Computed properties of TaCuNiPd (P21/m)

TaCuNiPd was modelled from TaPt2Pd (Pmmn) by replacing Pt by Ni, then making a 1 + 1 superlattice of Ni and Cu (010) planes (on the ordered crystal's own axes).

Method
VASP relaxed the cell in r2SCAN, with PBE PAW potentials (Ni, Cu, Pd, Ta_pv), a 500 eV cutoff, Gaussian smearing of 0.1 eV. A copy was also relaxed with the machine-learned potential PET-OMat-S.

Computing times, on virtual CPUs of a shared Intel Xeon server
Method | k-points | One run
r2SCAN (VASP) | 8×8×7 | not given
r2SCAN (GPAW) | 8×8×7 | 19 min on 8 CPUs
MS-PBEl (VASP) | 8×8×7 | not given
PET-OMat-S | n/a | under 1 s on 1 CPU
One run is the wall time to compute the 8-atom cell from scratch, at fixed geometry with those k-points, plus any analysis of its bands, orbitals and charges, which differs between methods.

The properties listed below are for a state with no moment on Ni. The density of states is a broadened average over interpolated bands, and can be 20% or more from the value at the Fermi level itself.

Structure
The crystal is monoclinic (P21/m). Its primitive cell in JSON:
{"lattice_angstrom": [[0.0, -4.442, 0.0], [-4.5979, 0.0, -0.0271], [-0.0316, 0.0, -5.3202]], "species": ["Pd", "Pd", "Ta", "Ta", "Cu", "Cu", "Ni", "Ni"], "fractional": [[0.5, 0.8351, 0.9803], [0.0, 0.1649, 0.5197], [0.5, 0.8382, 0.4689], [0.0, 0.1618, 0.0311], [0.5, 0.3433, 0.748], [0.0, 0.6567, 0.752], [0.5, 0.3422, 0.2443], [0.0, 0.6578, 0.2557]]}

Stability
At 0 K, PET-OMat-S finds no imaginary vibration in a supercell of 64 atoms.

Properties
Property | r2SCAN | PET-OMat-S
Formation energy (eV/atom) | −0.211 | −0.237
Volume per atom (Å³) | 13.58 | 13.82
Bulk modulus (GPa) | n/a | 193
Density of states within 0.4 eV of E_F (states/eV per atom) | 0.54 | n/a

It has no band gap in r2SCAN. The force field EAM has no result, as it relaxes the crystal to another structure.